Relaxed structures: Ag3PTe4

Films of Ag3PTe4 were cut with (100) or (110) faces. Each has the bulk's composition, and bare surfaces. Indices refer to the conventional cell of the ordered crystal (Pmn21). The in-plane lattice was held at the bulk's, and all atoms relaxed.

The (100) surface of Ag3PTe4 (Pmn21), 8.7 Å film, relaxed in HSE06:
16
Lattice="7.6415 0 0 0 7.3093 0 0 0 21.4302" pbc="T T F"
Te 2.135 2.438 6.708
Ag 4.669 2.954 7.387
Te 1.838 7.114 7.65
P 1.333 4.004 8.523
Te 6.723 3.048 9.06
Ag 7.294 0.323 9.184
Ag 2.569 0.469 10.255
Te 2.454 3.215 10.611
Te 5.187 6.869 10.819
Ag 5.072 4.124 11.175
Ag 0.347 3.977 12.246
Te 0.919 6.702 12.37
P 6.309 0.349 12.907
Te 5.804 3.46 13.78
Ag 2.972 6.609 14.044
Te 5.507 6.092 14.722

The (100) surface of Ag3PTe4 (Pmn21), 8.7 Å film, relaxed in PBEsol:
16
Lattice="7.5117 0 0 0 7.1895 0 0 0 21.4302" pbc="T T F"
Te 2.136 2.385 6.729
Ag 4.562 2.879 7.582
Te 1.787 6.877 7.729
P 1.369 4.005 8.527
Te 6.638 3.003 9.152
Ag 7.223 0.337 9.305
Ag 2.492 0.493 10.262
Te 2.468 3.198 10.649
Te 5.044 6.793 10.781
Ag 5.02 4.088 11.168
Ag 0.288 3.932 12.125
Te 0.874 6.598 12.279
P 6.142 0.41 12.903
Te 5.725 3.282 13.701
Ag 2.95 6.474 13.849
Te 5.376 5.98 14.701

The (100) surface of Ag3PTe4 (Pmn21), 8.7 Å film, relaxed in r2SCAN:
16
Lattice="7.6228 0 0 0 7.2935 0 0 0 21.4302" pbc="T T F"
Te 2.144 2.454 6.696
Ag 4.626 2.941 7.504
Te 1.838 7.075 7.636
P 1.344 4.014 8.545
Te 6.714 3.029 9.11
Ag 7.312 0.306 9.214
Ag 2.534 0.475 10.232
Te 2.48 3.218 10.646
Te 5.143 6.864 10.784
Ag 5.089 4.122 11.198
Ag 0.311 3.953 12.216
Te 0.909 6.676 12.32
P 6.278 0.367 12.885
Te 5.785 3.428 13.794
Ag 2.997 6.587 13.926
Te 5.479 6.101 14.734

The (110) surface of Ag3PTe4 (Pmn21), 11.3 Å film, relaxed in HSE06:
32
Lattice="11.6534 0 0 0 7.3093 0 0 0 23.153" pbc="T T F"
Te 4.591 2.899 6.534
Te 1.233 6.601 6.908
Ag 3.738 0.395 7.346
Ag 2.395 4.208 7.457
Te 8.269 3.042 7.898
Te 6.063 6.255 7.883
P 5.985 3.787 8.356
Ag 8.206 0.45 8.681
Te 0.505 2.574 8.747
P 0.722 0.13 9.16
Ag 9.971 3.734 10
Te 10.231 6.531 10.005
Ag 5.198 0.303 10.209
Te 5.082 3.082 10.57
Ag 2.259 3.819 10.556
Te 2.512 6.626 10.662
Te 9.194 2.971 12.491
Ag 9.446 0.164 12.597
Te 6.624 6.736 12.583
Ag 6.508 3.958 12.944
Te 1.475 2.877 13.148
Ag 1.735 0.079 13.153
P 10.984 3.785 13.993
Te 11.2 6.228 14.406
Ag 3.5 4.105 14.472
P 5.721 0.133 14.797
Te 5.642 2.601 15.27
Te 3.436 6.697 15.255
Ag 9.311 0.554 15.696
Ag 7.968 4.05 15.807
Te 10.472 2.946 16.245
Te 7.115 6.554 16.619

The (110) surface of Ag3PTe4 (Pmn21), 11.3 Å film, relaxed in PBEsol:
32
Lattice="11.4571 0 0 0 7.1895 0 0 0 23.153" pbc="T T F"
Te 4.395 2.683 6.742
Te 1.006 6.465 7.057
Ag 3.528 0.228 7.676
Ag 2.667 4.503 7.722
Te 5.914 6.096 7.872
Te 8.199 2.887 7.997
P 5.911 3.622 8.447
Te 0.633 2.674 8.637
Ag 7.878 0.404 8.941
P 0.598 0.228 9.297
Ag 9.966 3.699 9.947
Ag 5.094 0.247 10.212
Te 9.93 6.416 10.18
Ag 2.28 3.839 10.51
Te 4.98 2.979 10.691
Te 2.453 6.573 10.767
Te 9.056 2.978 12.386
Te 6.529 6.574 12.462
Ag 9.229 0.245 12.643
Ag 6.415 3.842 12.941
Te 1.579 2.821 12.973
Ag 1.543 0.105 13.206
P 10.911 3.822 13.856
Ag 3.631 3.999 14.212
Te 10.875 6.269 14.516
P 5.598 0.027 14.706
Te 3.309 6.482 15.156
Te 5.594 2.502 15.281
Ag 8.842 0.908 15.431
Ag 7.981 3.823 15.477
Te 10.503 2.871 16.096
Te 7.114 6.278 16.411

The (110) surface of Ag3PTe4 (Pmn21), 11.3 Å film, relaxed in r2SCAN:
32
Lattice="11.6078 0 0 0 7.2935 0 0 0 23.153" pbc="T T F"
Te 4.506 2.79 6.614
Te 1.118 6.585 6.941
Ag 3.661 0.286 7.511
Ag 2.531 4.387 7.573
Te 6.045 6.205 7.836
Te 8.265 2.973 7.946
P 5.971 3.725 8.371
Te 0.54 2.628 8.675
Ag 8.06 0.438 8.862
P 0.656 0.175 9.204
Ag 10.011 3.735 9.995
Te 10.134 6.518 10.109
Ag 5.206 0.292 10.168
Ag 2.271 3.866 10.495
Te 5.059 3.063 10.619
Te 2.504 6.654 10.682
Te 9.156 3.007 12.471
Te 6.601 6.709 12.534
Ag 9.389 0.219 12.658
Te 1.525 2.871 13.044
Ag 6.453 3.939 12.985
Ag 1.649 0.088 13.158
P 11.004 3.821 13.949
Ag 3.6 4.084 14.291
Te 11.12 6.275 14.478
P 5.689 0.078 14.782
Te 3.395 6.619 15.207
Te 5.615 2.558 15.317
Ag 9.129 0.74 15.58
Ag 7.999 3.933 15.642
Te 10.542 2.939 16.212
Te 7.154 6.437 16.539
